Relaxed structures: VWN2

Biaxial strain was applied to VWN2 in the (010) plane. Positive strain is tensile. Indices refer to the conventional cell of the ordered crystal (Imm2). On the hexagonal axes of the simpler crystal in which V and W aren't told apart, (010) is of the type {0001}. The atoms and the rest of the lattice relaxed, so that the only stress is the imposed one.

VWN2 (Imm2), -2% biaxial strain in the (010) plane, relaxed in PBEsol (VASP):
{"group": "Imm2", "cell": {"a": 2.746, "b": 5.524, "c": 4.736}, "sites": [["N", "4d", 0, 0.2491, 0.6667], ["V", "2b", 0, 0.5, 0.3348], ["W", "2a", 0, 0, 0.3318]]}

VWN2 (Imm2), -1% biaxial strain in the (010) plane, relaxed in PBEsol (VASP):
{"group": "Imm2", "cell": {"a": 2.774, "b": 5.498, "c": 4.784}, "sites": [["N", "4d", 0, 0.2495, 0.6666], ["V", "2b", 0, 0.5, 0.3349], ["W", "2a", 0, 0, 0.3318]]}

VWN2 (Imm2), +1% biaxial strain in the (010) plane, relaxed in PBEsol (VASP):
{"group": "Imm2", "cell": {"a": 2.83, "b": 5.448, "c": 4.881}, "sites": [["N", "4d", 0, 0.2502, 0.6665], ["V", "2b", 0, 0.5, 0.3353], ["W", "2a", 0, 0, 0.3317]]}

VWN2 (Imm2), +2% biaxial strain in the (010) plane, relaxed in PBEsol (VASP):
{"group": "Imm2", "cell": {"a": 2.858, "b": 5.423, "c": 4.929}, "sites": [["N", "4d", 0, 0.2507, 0.6664], ["V", "2b", 0, 0.5, 0.3356], ["W", "2a", 0, 0, 0.3316]]}

VWN2 (Imm2), +2% biaxial strain in the (010) plane, other dimensions held, relaxed in PBEsol (VASP):
{"group": "Imm2", "cell": {"a": 2.858, "b": 5.473, "c": 4.929}, "sites": [["N", "4d", 0, 0.251, 0.6663], ["V", "2b", 0, 0.5, 0.3356], ["W", "2a", 0, 0, 0.3317]]}
